Relaxed structures: LaIrGa3

In LaIrGa3, every Ga atom was replaced by Al, Ge, In or Sn. Each began in the structure of LaIrGa3, and the atoms and the lattice relaxed within its symmetry.

LaIrGa3 (I4mm), relaxed in PBEsol (our DFT code):
{"group": "I4mm", "cell": {"a": 4.291, "c": 10.541}, "sites": [["Ga", "2a", 0, 0, 0.4027], ["Ga", "4b", 0, 0.5, 0.2524], ["Ir", "2a", 0, 0, 0.6328], ["La", "2a", 0, 0, 0.9998]]}

LaIrGa3 (I4mm), relaxed in LDA (VASP):
{"group": "I4mm", "cell": {"a": 4.255, "c": 10.461}, "sites": [["Ga", "2a", 0, 0, 0.4015], ["Ga", "4b", 0, 0.5, 0.2532], ["Ir", "2a", 0, 0, 0.6323], ["La", "2a", 0, 0, 0]]}

LaIrGa3 (I4mm), relaxed in N12 (VASP):
{"group": "I4mm", "cell": {"a": 4.261, "c": 10.597}, "sites": [["Ga", "2a", 0, 0, 0.4009], ["Ga", "4b", 0, 0.5, 0.2532], ["Ir", "2a", 0, 0, 0.6308], ["La", "2a", 0, 0, 0.002]]}

LaIrGa3 (I4mm), relaxed in vdW-DF-C09 (SIESTA):
{"group": "I4mm", "cell": {"a": 4.314, "c": 10.564}, "sites": [["Ga", "2a", 0, 0, 0.4022], ["Ga", "4b", 0, 0.5, 0.2524], ["Ir", "2a", 0, 0, 0.6324], ["La", "2a", 0, 0, 0.0007]]}

LaIrAl3 (I4mm), relaxed in LDA (VASP):
{"group": "I4mm", "cell": {"a": 4.246, "c": 10.794}, "sites": [["Al", "2a", 0, 0, 0.4068], ["Al", "4b", 0, 0.5, 0.25], ["Ir", "2a", 0, 0, 0.6318], ["La", "2a", 0, 0, 0.0016]]}

LaIrAl3 (I4mm), relaxed in N12 (VASP):
{"group": "I4mm", "cell": {"a": 4.261, "c": 10.796}, "sites": [["Al", "2a", 0, 0, 0.4046], ["Al", "4b", 0, 0.5, 0.25], ["Ir", "2a", 0, 0, 0.6313], ["La", "2a", 0, 0, 0.0042]]}

LaIrAl3 (I4mm), relaxed in HSE06 (our DFT code):
{"group": "I4mm", "cell": {"a": 4.342, "c": 10.728}, "sites": [["Al", "2a", 0, 0, 0.4097], ["Al", "4b", 0, 0.5, 0.2472], ["Ir", "2a", 0, 0, 0.6359], ["La", "2a", 0, 0, 0.0002]]}

LaIrAl3 (I4mm), relaxed in vdW-DF-C09 (SIESTA):
{"group": "I4mm", "cell": {"a": 4.282, "c": 10.914}, "sites": [["Al", "2a", 0, 0, 0.4065], ["Al", "4b", 0, 0.5, 0.25], ["Ir", "2a", 0, 0, 0.6313], ["La", "2a", 0, 0, 0.0023]]}

LaIrGe3 (I4mm), relaxed in N12 (VASP):
{"group": "I4mm", "cell": {"a": 4.381, "c": 9.997}, "sites": [["Ge", "2a", 0, 0, 0.4055], ["Ge", "4b", 0, 0.5, 0.2507], ["Ir", "2a", 0, 0, 0.6443], ["La", "2a", 0, 0, 0.989]]}

LaIrGe3 (I4mm), relaxed in HSE06 (our DFT code):
{"group": "I4mm", "cell": {"a": 4.43, "c": 10.091}, "sites": [["Ge", "2a", 0, 0, 0.4085], ["Ge", "4b", 0, 0.5, 0.2501], ["Ir", "2a", 0, 0, 0.6462], ["La", "2a", 0, 0, 0.9853]]}

LaIrGe3 (I4mm), relaxed in vdW-DF-C09 (SIESTA):
{"group": "I4mm", "cell": {"a": 4.452, "c": 10.055}, "sites": [["Ge", "2a", 0, 0, 0.4059], ["Ge", "4b", 0, 0.5, 0.2502], ["Ir", "2a", 0, 0, 0.6452], ["La", "2a", 0, 0, 0.9886]]}

LaIrIn3 (I4mm), relaxed in LDA (VASP):
{"group": "I4mm", "cell": {"a": 4.294, "c": 12.622}, "sites": [["In", "2a", 0, 0, 0.4055], ["In", "4b", 0, 0.5, 0.247], ["Ir", "2a", 0, 0, 0.6108], ["La", "2a", 0, 0, 0.0299]]}

LaIrIn3 (I4mm), relaxed in N12 (VASP):
{"group": "I4mm", "cell": {"a": 4.332, "c": 12.741}, "sites": [["In", "2a", 0, 0, 0.4075], ["In", "4b", 0, 0.5, 0.2465], ["Ir", "2a", 0, 0, 0.6122], ["La", "2a", 0, 0, 0.0276]]}

LaIrIn3 (I4mm), relaxed in r2SCAN (our DFT code) (doubtful: it relaxed to a cell whose proportions differ from the given one's by over 8%):
{"group": "I4mm", "cell": {"a": 4.519, "c": 12.058}, "sites": [["In", "2a", 0, 0, 0.4086], ["In", "4b", 0, 0.5, 0.2466], ["Ir", "2a", 0, 0, 0.6231], ["La", "2a", 0, 0, 0.0152]]}

LaIrIn3 (I4mm), relaxed in HSE06 (our DFT code):
{"group": "I4mm", "cell": {"a": 4.362, "c": 12.843}, "sites": [["In", "2a", 0, 0, 0.4067], ["In", "4b", 0, 0.5, 0.246], ["Ir", "2a", 0, 0, 0.6106], ["La", "2a", 0, 0, 0.0309]]}

LaIrIn3 (I4mm), relaxed in vdW-DF-C09 (SIESTA):
{"group": "I4mm", "cell": {"a": 4.315, "c": 12.912}, "sites": [["In", "2a", 0, 0, 0.4059], ["In", "4b", 0, 0.5, 0.2465], ["Ir", "2a", 0, 0, 0.6091], ["La", "2a", 0, 0, 0.0323]]}

LaIrSn3 (I4mm), relaxed in PBEsol (our DFT code):
{"group": "I4mm", "cell": {"a": 4.758, "c": 10.9}, "sites": [["Ir", "2a", 0, 0, 0.6495], ["La", "2a", 0, 0, 0.9824], ["Sn", "2a", 0, 0, 0.4177], ["Sn", "4b", 0, 0.5, 0.2453]]}

LaIrSn3 (I4mm), relaxed in LDA (VASP):
{"group": "I4mm", "cell": {"a": 4.729, "c": 10.816}, "sites": [["Ir", "2a", 0, 0, 0.6493], ["La", "2a", 0, 0, 0.9825], ["Sn", "2a", 0, 0, 0.417], ["Sn", "4b", 0, 0.5, 0.2457]]}

LaIrSn3 (I4mm), relaxed in N12 (VASP):
{"group": "I4mm", "cell": {"a": 4.734, "c": 10.9}, "sites": [["Ir", "2a", 0, 0, 0.6478], ["La", "2a", 0, 0, 0.9864], ["Sn", "2a", 0, 0, 0.4164], ["Sn", "4b", 0, 0.5, 0.2448]]}

LaIrSn3 (I4mm), relaxed in HSE06 (our DFT code):
{"group": "I4mm", "cell": {"a": 4.778, "c": 10.95}, "sites": [["Ir", "2a", 0, 0, 0.651], ["La", "2a", 0, 0, 0.9805], ["Sn", "2a", 0, 0, 0.4195], ["Sn", "4b", 0, 0.5, 0.2446]]}

LaIrSn3 (I4mm), relaxed in vdW-DF-C09 (SIESTA):
{"group": "I4mm", "cell": {"a": 4.796, "c": 10.91}, "sites": [["Ir", "2a", 0, 0, 0.6498], ["La", "2a", 0, 0, 0.984], ["Sn", "2a", 0, 0, 0.417], ["Sn", "4b", 0, 0.5, 0.2448]]}

LaIrAl3 (I4mm), held on the lattice of LaIrGa3, relaxed in PBEsol (our DFT code):
{"group": "I4mm", "cell": {"a": 4.292, "c": 10.539}, "sites": [["Al", "2a", 0, 0, 0.406], ["Al", "4b", 0, 0.5, 0.2497], ["Ir", "2a", 0, 0, 0.6341], ["La", "2a", 0, 0, 0.0008]]}

LaIrAl3 (I4mm), held on the lattice of LaIrGa3, relaxed in LDA (VASP):
{"group": "I4mm", "cell": {"a": 4.255, "c": 10.459}, "sites": [["Al", "2a", 0, 0, 0.4053], ["Al", "4b", 0, 0.5, 0.2502], ["Ir", "2a", 0, 0, 0.6336], ["La", "2a", 0, 0, 0.0009]]}

LaIrAl3 (I4mm), held on the lattice of LaIrGa3, relaxed in N12 (VASP):
{"group": "I4mm", "cell": {"a": 4.261, "c": 10.599}, "sites": [["Al", "2a", 0, 0, 0.4037], ["Al", "4b", 0, 0.5, 0.2503], ["Ir", "2a", 0, 0, 0.6322], ["La", "2a", 0, 0, 0.0037]]}

LaIrAl3 (I4mm), held on the lattice of LaIrGa3, relaxed in r2SCAN (our DFT code):
{"group": "I4mm", "cell": {"a": 4.337, "c": 10.571}, "sites": [["Al", "2a", 0, 0, 0.4068], ["Al", "4b", 0, 0.5, 0.2491], ["Ir", "2a", 0, 0, 0.6355], ["La", "2a", 0, 0, 0.9997]]}

LaIrAl3 (I4mm), held on the lattice of LaIrGa3, relaxed in HSE06 (our DFT code):
{"group": "I4mm", "cell": {"a": 4.374, "c": 10.482}, "sites": [["Al", "2a", 0, 0, 0.4093], ["Al", "4b", 0, 0.5, 0.2468], ["Ir", "2a", 0, 0, 0.6382], ["La", "2a", 0, 0, 0.9991]]}

LaIrAl3 (I4mm), held on the lattice of LaIrGa3, relaxed in vdW-DF-C09 (SIESTA):
{"group": "I4mm", "cell": {"a": 4.314, "c": 10.565}, "sites": [["Al", "2a", 0, 0, 0.4053], ["Al", "4b", 0, 0.5, 0.2499], ["Ir", "2a", 0, 0, 0.6338], ["La", "2a", 0, 0, 0.0014]]}
